Relaxed structures: CaY2O4

In CaY2O4, a fraction x of the Ca atoms was replaced by Mg. Every composition used one cell of 14 atoms with 2 of these sites, and the atoms and the lattice relaxed.

CaMgY4O8 (Amm2), unstable to distortion according to a learned potential, relaxed in PBEsol:
{"group": "Amm2", "cell": {"a": 10.736, "b": 3.241, "c": 10.809}, "sites": [["Ca", "2a", 0, 0, 0.8869], ["Mg", "2b", 0.5, 0, 0.1063], ["O", "2a", 0, 0, 0.5335], ["O", "2b", 0.5, 0, 0.4862], ["O", "4c", 0.1391, 0, 0.2681], ["O", "4c", 0.2492, 0, 0.9968], ["O", "4c", 0.3697, 0, 0.731], ["Y", "4c", 0.1776, 0, 0.6308], ["Y", "4c", 0.3289, 0, 0.3668]]}

CaMgY4O8 (Amm2), unstable to distortion according to a learned potential, relaxed in r2SCAN+D3(BJ):
{"group": "Amm2", "cell": {"a": 10.761, "b": 3.243, "c": 10.833}, "sites": [["Ca", "2a", 0, 0, 0.8861], ["Mg", "2b", 0.5, 0, 0.1068], ["O", "2a", 0, 0, 0.5339], ["O", "2b", 0.5, 0, 0.4869], ["O", "4c", 0.139, 0, 0.2688], ["O", "4c", 0.2494, 0, 0.9967], ["O", "4c", 0.3704, 0, 0.7301], ["Y", "4c", 0.1776, 0, 0.6307], ["Y", "4c", 0.3294, 0, 0.3669]]}

MgY2O4 (Cmcm), unstable to distortion according to a learned potential, relaxed in r2SCAN+D3(BJ):
{"group": "Cmcm", "cell": {"a": 3.194, "b": 10.698, "c": 10.678}, "sites": [["Mg", "4c", 0, 0.109, 0.75], ["O", "4a", 0, 0, 0], ["O", "4c", 0, 0.4859, 0.75], ["O", "8f", 0, 0.2716, 0.1185], ["Y", "8f", 0, 0.3685, 0.5779]]}
